Monoclinic PdPb2Sn2 from first principles

The starting structure is that of AuSn4 (Aea2), with Au replaced by Pd and half of the Sn replaced by Pb in one ordered arrangement.

How was it computed?
Quantum ESPRESSO relaxed the cell in PBE, with SPMS 1.0 norm-conserving PBE pseudopotentials, cutoffs of 50 Ry for the orbitals and 200 Ry for the density, and Gaussian smearing of 0.1 eV. A copy was also relaxed with the machine-learned potential PET-MAD-S 1.6.

Computing times, on virtual CPUs of a shared server
Method | k-points | One run
PBE (Quantum ESPRESSO) | 6×5×6 | 2 min on 16 CPUs
PET-MAD-S 1.6 | n/a | under 1 s on 1 CPU
One run is the wall time to compute the 10-atom cell from scratch, at fixed geometry with those k-points, plus any analysis of its bands, orbitals and charges, which differs between methods.

The density of states is a broadened average over interpolated bands, and can be 20% or more from the value at the Fermi level itself.

What does the calculation predict?
Method | Formation energy (eV/atom) | Volume per atom (Å³) | Bulk modulus (GPa) | Density of states at E_F (states/eV per atom)
PBE | −0.170 | 26.83 | n/a | 0.41
PET-MAD-S 1.6 | −0.151 | 26.20 | 48 | n/a

It has no band gap in PBE. With 8×7×8 k-points in place of 6×5×6, PBE gives a density of states at E_F of 0.46 states/eV per atom.

What is known of its stability?
At 0 K, PET-MAD-S 1.6 finds no imaginary vibration in a supercell of 80 atoms.

Where are the atoms?
Monoclinic, P2/c (No. 13), with a = 6.772 Å, b = 6.659 Å, c = 6.692 Å, β = 117.2°
Pd 2f (1/2, 0.732, 1/4)
Sn 4g (0.251, 0.428, 0.316)
Pb 4g (0.250, 0.079, 0.974)